Relaxed structures: FeNiB2

The amount of Cu in FeNiB2 was varied, by putting it in place of one Ni atom in cells of 40 and 16 atoms. In each cell the atoms and the lattice relaxed.

Cu substituting for Ni in FeNiB2 (I-4m2), 10% Cu, spin-polarized, relaxed in PBEsol:
40
Lattice="-2.9213 5.8811 0 5.8461 2.9423 0 -1.4624 -4.4117 -7.2678" pbc="T T T"
Fe 1.462 2.941 -6.452
Fe -1.391 -2.944 -6.447
Fe -1.448 -0.006 -6.448
Fe 1.39 0.003 -6.447
Fe -1.474 2.947 -6.448
B 0 -1.47 -5.989
B 2.924 -1.461 -6.033
B -2.913 1.458 -6.015
B -0.009 1.482 -6.015
B 2.922 1.462 -6.033
B 2.923 0.001 -5.065
B 0 2.949 -4.981
B 2.924 2.933 -4.981
B -0.01 0.006 -4.944
B -2.912 2.934 -4.944
Ni -1.463 -1.467 -4.376
Ni 1.463 -1.473 -4.376
Ni -1.461 1.47 -4.374
Ni 1.463 1.474 -4.385
Ni 1.461 4.409 -4.385
Cu 2.923 0.001 -2.953
Ni 0.014 0.001 -2.877
Ni -0.001 2.948 -2.89
Ni 2.925 2.934 -2.89
Ni 2.91 5.882 -2.877
B -1.461 1.47 -2.307
B 1.46 1.496 -2.295
B 4.4 1.512 -2.264
B -1.476 4.371 -2.264
B 1.464 4.386 -2.295
B 0.016 1.462 -1.25
B 2.933 1.503 -1.241
B -0.009 4.379 -1.241
B 2.908 4.42 -1.25
B 2.924 7.353 -1.221
Fe -1.461 2.884 -0.811
Fe 1.462 2.941 -0.811
Fe 4.385 2.998 -0.811
Fe -1.41 5.89 -0.836
Fe 1.413 5.874 -0.836

Cu substituting for Ni in FeNiB2 (I-4m2), 25% Cu, spin-polarized, relaxed in PBEsol:
16
Lattice="-2.9056 -2.9802 0 2.8932 -2.9679 0 1.4466 -1.484 7.2729" pbc="T T T"
Fe 0.04 -4.385 0.816
Fe -0.053 -1.563 0.816
B -1.511 -2.984 1.236
B 1.499 -2.965 1.236
B 1.447 -1.484 2.204
B 1.44 -4.458 2.318
Ni -0.006 -2.974 2.903
Ni 2.893 -2.968 2.879
Cu 1.447 -1.484 4.296
Ni 1.44 -4.458 4.415
B -0.006 -2.974 5.025
B 2.893 -2.968 5.017
B 1.448 -5.854 6.069
B 1.433 -3.063 6.069
Fe -0.139 -4.482 6.442
Fe 3.02 -4.435 6.442
